Relaxed structures: GaAlAs2

In GaAlAs2, one Al atom in 12 (site 3 of 3) was replaced by Be or Pb. All runs used one cell of 48 atoms, in which the atoms and the lattice relaxed.

GaAlAs2 (P3m1), relaxed in r2SCAN (VASP):
{"group": "P3m1", "cell": {"a": 4.0, "c": 19.761}, "sites": [["Al", "1a", 0, 0, 0.1664], ["Al", "1c", "2/3", "1/3", 0.3331], ["Al", "1c", "2/3", "1/3", 0.6663], ["As", "1a", 0, 0, 0.2912], ["As", "1a", 0, 0, 0.6249], ["As", "1a", 0, 0, 0.9582], ["As", "1c", "2/3", "1/3", 0.1248], ["As", "1c", "2/3", "1/3", 0.4578], ["As", "1c", "2/3", "1/3", 0.7912], ["Ga", "1a", 0, 0, 0.5003], ["Ga", "1a", 0, 0, 0.8336], ["Ga", "1c", "2/3", "1/3", 0.0001]]}

GaAlAs2 (P3m1), relaxed in LDA (GPAW):
{"group": "P3m1", "cell": {"a": 3.973, "c": 19.619}, "sites": [["Al", "1a", 0, 0, 0.8336], ["Al", "1c", "2/3", "1/3", 0.3337], ["Al", "1c", "2/3", "1/3", 0.667], ["As", "1a", 0, 0, 0.0418], ["As", "1a", 0, 0, 0.375], ["As", "1a", 0, 0, 0.7088], ["As", "1c", "2/3", "1/3", 0.2089], ["As", "1c", "2/3", "1/3", 0.5422], ["As", "1c", "2/3", "1/3", 0.8751], ["Ga", "1a", 0, 0, 0.1665], ["Ga", "1a", 0, 0, 0.4997], ["Ga", "1c", "2/3", "1/3", 0.9998]]}

Be substituting for Al (site 3 of 3) in GaAlAs2 (P3m1), 1 in 12, relaxed in r2SCAN (VASP):
{"group": "P3m1", "cell": {"a": 7.965, "c": 19.693}, "sites": [["Al", "1a", 0, 0, 0.3338], ["Al", "1c", "2/3", "1/3", 0.1667], ["Al", "3d", 0.0004, 0.5002, 0.3344], ["Al", "3d", 0.0048, 0.5024, 0.6643], ["Al", "3d", 0.1669, 0.3337, 0.1666], ["As", "1a", 0, 0, 0.1249], ["As", "1a", 0, 0, 0.4583], ["As", "1a", 0, 0, 0.7831], ["As", "1c", "2/3", "1/3", 0.2919], ["As", "1c", "2/3", "1/3", 0.6255], ["As", "1c", "2/3", "1/3", 0.957], ["As", "3d", 0.0011, 0.5005, 0.79], ["As", "3d", 0.0016, 0.5008, 0.4593], ["As", "3d", 0.1578, 0.3156, 0.6279], ["As", "3d", 0.1662, 0.3324, 0.9568], ["As", "3d", 0.1668, 0.3336, 0.2916], ["As", "3d", 0.5, 0.0001, 0.1244], ["Be", "1a", 0, 0, 0.6661], ["Ga", "1a", 0, 0, 0.0002], ["Ga", "1c", "2/3", "1/3", 0.5014], ["Ga", "1c", "2/3", "1/3", 0.8318], ["Ga", "3d", 0.0002, 0.5001, 0.9993], ["Ga", "3d", 0.1636, 0.3273, 0.8315], ["Ga", "3d", 0.1658, 0.3315, 0.5042]]}

Be substituting for Al (site 3 of 3) in GaAlAs2 (P3m1), 1 in 12, relaxed in LDA (GPAW):
{"group": "P3m1", "cell": {"a": 7.912, "c": 19.555}, "sites": [["Al", "1a", 0, 0, 0.3337], ["Al", "1c", "2/3", "1/3", 0.1668], ["Al", "3d", 0.0004, 0.5002, 0.3347], ["Al", "3d", 0.0054, 0.5027, 0.6641], ["Al", "3d", 0.167, 0.334, 0.1666], ["As", "1a", 0, 0, 0.1251], ["As", "1a", 0, 0, 0.4582], ["As", "1a", 0, 0, 0.7821], ["As", "1c", "2/3", "1/3", 0.2921], ["As", "1c", "2/3", "1/3", 0.6258], ["As", "1c", "2/3", "1/3", 0.9567], ["As", "3d", 0.0014, 0.5007, 0.7898], ["As", "3d", 0.002, 0.501, 0.4597], ["As", "3d", 0.1564, 0.3129, 0.6285], ["As", "3d", 0.1661, 0.3321, 0.9566], ["As", "3d", 0.1669, 0.3339, 0.2916], ["As", "3d", 0.5001, 0.0002, 0.1243], ["Be", "1a", 0, 0, 0.6662], ["Ga", "1a", 0, 0, 0.0003], ["Ga", "1c", "2/3", "1/3", 0.5016], ["Ga", "1c", "2/3", "1/3", 0.8314], ["Ga", "3d", 0.0002, 0.5001, 0.9991], ["Ga", "3d", 0.1634, 0.3267, 0.8312], ["Ga", "3d", 0.1655, 0.3309, 0.5045]]}

Pb substituting for Al (site 3 of 3) in GaAlAs2 (P3m1), 1 in 12, spin-polarized, relaxed in r2SCAN (VASP):
{"group": "P3m1", "cell": {"a": 8.048, "c": 19.887}, "sites": [["Al", "1a", 0, 0, 0.3335], ["Al", "1c", "2/3", "1/3", 0.1664], ["Al", "3d", 0.1661, 0.3322, 0.1665], ["Al", "3d", 0.5004, 0.0008, 0.3311], ["Al", "3d", 0.5007, 0.0015, 0.6668], ["As", "1a", 0, 0, 0.1245], ["As", "1a", 0, 0, 0.4585], ["As", "1a", 0, 0, 0.805], ["As", "1c", "2/3", "1/3", 0.2901], ["As", "1c", "2/3", "1/3", 0.6243], ["As", "1c", "2/3", "1/3", 0.9593], ["As", "3d", 0.1662, 0.3323, 0.2909], ["As", "3d", 0.168, 0.3361, 0.9605], ["As", "3d", 0.1821, 0.3642, 0.6193], ["As", "3d", 0.5, 0, 0.1261], ["As", "3d", 0.5001, 0.0001, 0.7917], ["As", "3d", 0.5012, 0.0024, 0.4551], ["Ga", "1a", 0, 0, 0.9999], ["Ga", "1c", "2/3", "1/3", 0.499], ["Ga", "1c", "2/3", "1/3", 0.8346], ["Ga", "3d", 0.169, 0.3381, 0.4963], ["Ga", "3d", 0.1693, 0.3387, 0.8368], ["Ga", "3d", 0.5003, 0.0006, 0.0022], ["Pb", "1a", 0, 0, 0.6667]]}

Pb substituting for Al (site 3 of 3) in GaAlAs2 (P3m1), 1 in 12, spin-polarized, relaxed in LDA (GPAW):
{"group": "P3m1", "cell": {"a": 8.004, "c": 19.694}, "sites": [["Al", "1a", 0, 0, 0.3336], ["Al", "1c", "2/3", "1/3", 0.1657], ["Al", "3d", 0.1661, 0.3321, 0.1662], ["Al", "3d", 0.5004, 0.0008, 0.331], ["Al", "3d", 0.5019, 0.0037, 0.668], ["As", "1a", 0, 0, 0.1244], ["As", "1a", 0, 0, 0.459], ["As", "1a", 0, 0, 0.8024], ["As", "1c", "2/3", "1/3", 0.29], ["As", "1c", "2/3", "1/3", 0.6241], ["As", "1c", "2/3", "1/3", 0.9601], ["As", "3d", 0.0004, 0.5002, 0.1259], ["As", "3d", 0.1661, 0.3321, 0.291], ["As", "3d", 0.1677, 0.3353, 0.9603], ["As", "3d", 0.182, 0.3641, 0.6203], ["As", "3d", 0.5005, 0.0011, 0.7924], ["As", "3d", 0.5012, 0.0024, 0.4555], ["Ga", "1a", 0, 0, 0.9995], ["Ga", "1c", "2/3", "1/3", 0.4988], ["Ga", "1c", "2/3", "1/3", 0.8356], ["Ga", "3d", 0.1688, 0.3377, 0.4963], ["Ga", "3d", 0.1693, 0.3387, 0.8362], ["Ga", "3d", 0.5, 0.0001, 0.0015], ["Pb", "1a", 0, 0, 0.6654]]}
